Trigonal Ru2PtNiSi8 from first principles

This crystal was derived from Ru2CoNiSi8 (R3m; itself made from CoSi2 by substitution) by replacing Co by Pt.

The DFT code relaxed the cell in PBE, with the DFT code's soft PAW datasets, plane waves to 420 eV, Gaussian smearing of 0.1 eV. A copy was also relaxed with the machine-learned potential SevenNet-l3i5 and r2SCAN.

Computing times, on virtual CPUs of a shared Intel Xeon (Granite Rapids) server
Method | k-points | One run
PBE | 10×10×10 | 2.3 min on 2 CPUs
r2SCAN | 10×10×10 | 4.5 min on 2 CPUs
SevenNet-l3i5 | n/a | under 1 s on 1 CPU
One run is the wall time to compute the 12-atom cell from scratch, at fixed geometry with those k-points, plus any analysis of its bands, orbitals and charges, which differs between methods.

A machine-learned potential finds that this structure, once disturbed, distorts and gains at least 21 meV per atom. The density of states is a broadened average over interpolated bands, and can be 20% or more from the value at the Fermi level itself. The properties listed below are for a state with no moment on Ni.

The crystal is trigonal (R3m). Its primitive cell in fractional coordinates:
a, b, c = 3.903, 3.903, 13.866 Å; α, β, γ = 98.09°, 98.09°, 60°
Si 0.9418 0.9418 0.8254
Si 0.3126 0.3126 0.9377
Si 0.193 0.193 0.5789
Si 0.5596 0.5596 0.6788
Si 0.4405 0.4405 0.3215
Si 0.8108 0.8108 0.4325
Si 0.6848 0.6848 0.0544
Si 0.057 0.057 0.1709
Pt 0.7469 0.7469 0.2407
Ni 0.0005 0.0005 0.0014
Ru 0.2535 0.2535 0.7605
Ru 0.4991 0.4991 0.4974

Method | Formation energy (eV/atom) | Volume per atom (Å³) | Bulk modulus (GPa) | Density of states within 0.4 eV of E_F (states/eV per atom)
PBE | −0.343 | 15.04 | n/a | 0.36
SevenNet-l3i5 | −0.419 | 14.82 | 157 | n/a
r2SCAN | −0.347 | 14.66 | n/a | 0.31

It has no band gap in PBE, and the states at the Fermi level are mainly Si p and Ru d.

At 0 K, SevenNet-l3i5 finds it unstable, with imaginary vibration in a supercell of 48 atoms (down to 47i cm⁻¹).